Relaxed structures: ZrGaAl2

Hydrostatic pressure was applied to ZrGaAl2. The atoms and the lattice relaxed at each pressure.

ZrGaAl2 (I4/mmm), relaxed in rVV10 (our DFT code):
{"group": "I4/mmm", "cell": {"a": 3.941, "c": 9.19}, "sites": [["Al", "4d", 0, 0.5, 0.25], ["Ga", "2b", 0, 0, 0.5], ["Zr", "2a", 0, 0, 0]]}

ZrGaAl2 (I4/mmm), relaxed in vdW-DF3-opt1 (Quantum ESPRESSO):
{"group": "I4/mmm", "cell": {"a": 3.897, "c": 9.12}, "sites": [["Al", "4d", 0, 0.5, 0.25], ["Ga", "2b", 0, 0, 0.5], ["Zr", "2a", 0, 0, 0]]}

ZrGaAl2 (I4/mmm), at 5 GPa, relaxed in r2SCAN (our DFT code):
{"group": "I4/mmm", "cell": {"a": 3.861, "c": 8.983}, "sites": [["Al", "4d", 0, 0.5, 0.25], ["Ga", "2b", 0, 0, 0.5], ["Zr", "2a", 0, 0, 0]]}

ZrGaAl2 (I4/mmm), at 5 GPa, relaxed in PBEsol (VASP):
{"group": "I4/mmm", "cell": {"a": 3.846, "c": 8.938}, "sites": [["Al", "4d", 0, 0.5, 0.25], ["Ga", "2b", 0, 0, 0.5], ["Zr", "2a", 0, 0, 0]]}

ZrGaAl2 (I4/mmm), at 5 GPa, relaxed in rVV10 (our DFT code):
{"group": "I4/mmm", "cell": {"a": 3.886, "c": 9.034}, "sites": [["Al", "4d", 0, 0.5, 0.25], ["Ga", "2b", 0, 0, 0.5], ["Zr", "2a", 0, 0, 0]]}

ZrGaAl2 (I4/mmm), at 5 GPa, relaxed in vdW-DF3-opt1 (Quantum ESPRESSO):
{"group": "I4/mmm", "cell": {"a": 3.846, "c": 8.971}, "sites": [["Al", "4d", 0, 0.5, 0.25], ["Ga", "2b", 0, 0, 0.5], ["Zr", "2a", 0, 0, 0]]}

ZrGaAl2 (I4/mmm), at 5 GPa, relaxed in SCAN (VASP):
{"group": "I4/mmm", "cell": {"a": 3.852, "c": 8.989}, "sites": [["Al", "4d", 0, 0.5, 0.25], ["Ga", "2b", 0, 0, 0.5], ["Zr", "2a", 0, 0, 0]]}

ZrGaAl2 (I4/mmm), at 5 GPa, relaxed in HSE06 (our DFT code):
{"group": "I4/mmm", "cell": {"a": 3.867, "c": 8.967}, "sites": [["Al", "4d", 0, 0.5, 0.25], ["Ga", "2b", 0, 0, 0.5], ["Zr", "2a", 0, 0, 0]]}

ZrGaAl2 (I4/mmm), at 5 GPa, relaxed in LDA (CP2K):
{"group": "I4/mmm", "cell": {"a": 3.81, "c": 8.867}, "sites": [["Al", "4d", 0, 0.5, 0.25], ["Ga", "2b", 0, 0, 0.5], ["Zr", "2a", 0, 0, 0]]}

ZrGaAl2 (I4/mmm), at 10 GPa, relaxed in r2SCAN (our DFT code):
{"group": "I4/mmm", "cell": {"a": 3.819, "c": 8.861}, "sites": [["Al", "4d", 0, 0.5, 0.25], ["Ga", "2b", 0, 0, 0.5], ["Zr", "2a", 0, 0, 0]]}

ZrGaAl2 (I4/mmm), at 10 GPa, relaxed in PBEsol (VASP):
{"group": "I4/mmm", "cell": {"a": 3.803, "c": 8.817}, "sites": [["Al", "4d", 0, 0.5, 0.25], ["Ga", "2b", 0, 0, 0.5], ["Zr", "2a", 0, 0, 0]]}

ZrGaAl2 (I4/mmm), at 10 GPa, relaxed in rVV10 (our DFT code):
{"group": "I4/mmm", "cell": {"a": 3.841, "c": 8.903}, "sites": [["Al", "4d", 0, 0.5, 0.25], ["Ga", "2b", 0, 0, 0.5], ["Zr", "2a", 0, 0, 0]]}

ZrGaAl2 (I4/mmm), at 10 GPa, relaxed in vdW-DF3-opt1 (Quantum ESPRESSO):
{"group": "I4/mmm", "cell": {"a": 3.804, "c": 8.846}, "sites": [["Al", "4d", 0, 0.5, 0.25], ["Ga", "2b", 0, 0, 0.5], ["Zr", "2a", 0, 0, 0]]}

ZrGaAl2 (I4/mmm), at 10 GPa, relaxed in SCAN (VASP):
{"group": "I4/mmm", "cell": {"a": 3.808, "c": 8.872}, "sites": [["Al", "4d", 0, 0.5, 0.25], ["Ga", "2b", 0, 0, 0.5], ["Zr", "2a", 0, 0, 0]]}

ZrGaAl2 (I4/mmm), at 10 GPa, relaxed in HSE06 (our DFT code):
{"group": "I4/mmm", "cell": {"a": 3.824, "c": 8.847}, "sites": [["Al", "4d", 0, 0.5, 0.25], ["Ga", "2b", 0, 0, 0.5], ["Zr", "2a", 0, 0, 0]]}

ZrGaAl2 (I4/mmm), at 10 GPa, relaxed in LDA (CP2K):
{"group": "I4/mmm", "cell": {"a": 3.769, "c": 8.748}, "sites": [["Al", "4d", 0, 0.5, 0.25], ["Ga", "2b", 0, 0, 0.5], ["Zr", "2a", 0, 0, 0]]}

ZrGaAl2 (I4/mmm), at 15 GPa, relaxed in r2SCAN (our DFT code):
{"group": "I4/mmm", "cell": {"a": 3.782, "c": 8.755}, "sites": [["Al", "4d", 0, 0.5, 0.25], ["Ga", "2b", 0, 0, 0.5], ["Zr", "2a", 0, 0, 0]]}

ZrGaAl2 (I4/mmm), at 15 GPa, relaxed in PBEsol (VASP):
{"group": "I4/mmm", "cell": {"a": 3.767, "c": 8.711}, "sites": [["Al", "4d", 0, 0.5, 0.25], ["Ga", "2b", 0, 0, 0.5], ["Zr", "2a", 0, 0, 0]]}

ZrGaAl2 (I4/mmm), at 15 GPa, relaxed in rVV10 (our DFT code):
{"group": "I4/mmm", "cell": {"a": 3.802, "c": 8.792}, "sites": [["Al", "4d", 0, 0.5, 0.25], ["Ga", "2b", 0, 0, 0.5], ["Zr", "2a", 0, 0, 0]]}

ZrGaAl2 (I4/mmm), at 15 GPa, relaxed in vdW-DF3-opt1 (Quantum ESPRESSO):
{"group": "I4/mmm", "cell": {"a": 3.767, "c": 8.737}, "sites": [["Al", "4d", 0, 0.5, 0.25], ["Ga", "2b", 0, 0, 0.5], ["Zr", "2a", 0, 0, 0]]}

ZrGaAl2 (I4/mmm), at 15 GPa, relaxed in SCAN (VASP):
{"group": "I4/mmm", "cell": {"a": 3.771, "c": 8.757}, "sites": [["Al", "4d", 0, 0.5, 0.25], ["Ga", "2b", 0, 0, 0.5], ["Zr", "2a", 0, 0, 0]]}

ZrGaAl2 (I4/mmm), at 15 GPa, relaxed in HSE06 (our DFT code):
{"group": "I4/mmm", "cell": {"a": 3.787, "c": 8.743}, "sites": [["Al", "4d", 0, 0.5, 0.25], ["Ga", "2b", 0, 0, 0.5], ["Zr", "2a", 0, 0, 0]]}

ZrGaAl2 (I4/mmm), at 15 GPa, relaxed in LDA (CP2K):
{"group": "I4/mmm", "cell": {"a": 3.734, "c": 8.645}, "sites": [["Al", "4d", 0, 0.5, 0.25], ["Ga", "2b", 0, 0, 0.5], ["Zr", "2a", 0, 0, 0]]}

ZrGaAl2 (I4/mmm), at 20 GPa, relaxed in r2SCAN (our DFT code):
{"group": "I4/mmm", "cell": {"a": 3.749, "c": 8.662}, "sites": [["Al", "4d", 0, 0.5, 0.25], ["Ga", "2b", 0, 0, 0.5], ["Zr", "2a", 0, 0, 0]]}

ZrGaAl2 (I4/mmm), at 20 GPa, relaxed in PBEsol (VASP):
{"group": "I4/mmm", "cell": {"a": 3.734, "c": 8.618}, "sites": [["Al", "4d", 0, 0.5, 0.25], ["Ga", "2b", 0, 0, 0.5], ["Zr", "2a", 0, 0, 0]]}

ZrGaAl2 (I4/mmm), at 20 GPa, relaxed in rVV10 (our DFT code):
{"group": "I4/mmm", "cell": {"a": 3.768, "c": 8.693}, "sites": [["Al", "4d", 0, 0.5, 0.25], ["Ga", "2b", 0, 0, 0.5], ["Zr", "2a", 0, 0, 0]]}

ZrGaAl2 (I4/mmm), at 20 GPa, relaxed in vdW-DF3-opt1 (Quantum ESPRESSO):
{"group": "I4/mmm", "cell": {"a": 3.734, "c": 8.642}, "sites": [["Al", "4d", 0, 0.5, 0.25], ["Ga", "2b", 0, 0, 0.5], ["Zr", "2a", 0, 0, 0]]}

ZrGaAl2 (I4/mmm), at 20 GPa, relaxed in SCAN (VASP):
{"group": "I4/mmm", "cell": {"a": 3.739, "c": 8.656}, "sites": [["Al", "4d", 0, 0.5, 0.25], ["Ga", "2b", 0, 0, 0.5], ["Zr", "2a", 0, 0, 0]]}

ZrGaAl2 (I4/mmm), at 20 GPa, relaxed in HSE06 (our DFT code):
{"group": "I4/mmm", "cell": {"a": 3.753, "c": 8.651}, "sites": [["Al", "4d", 0, 0.5, 0.25], ["Ga", "2b", 0, 0, 0.5], ["Zr", "2a", 0, 0, 0]]}

ZrGaAl2 (I4/mmm), at 20 GPa, relaxed in LDA (CP2K):
{"group": "I4/mmm", "cell": {"a": 3.703, "c": 8.553}, "sites": [["Al", "4d", 0, 0.5, 0.25], ["Ga", "2b", 0, 0, 0.5], ["Zr", "2a", 0, 0, 0]]}
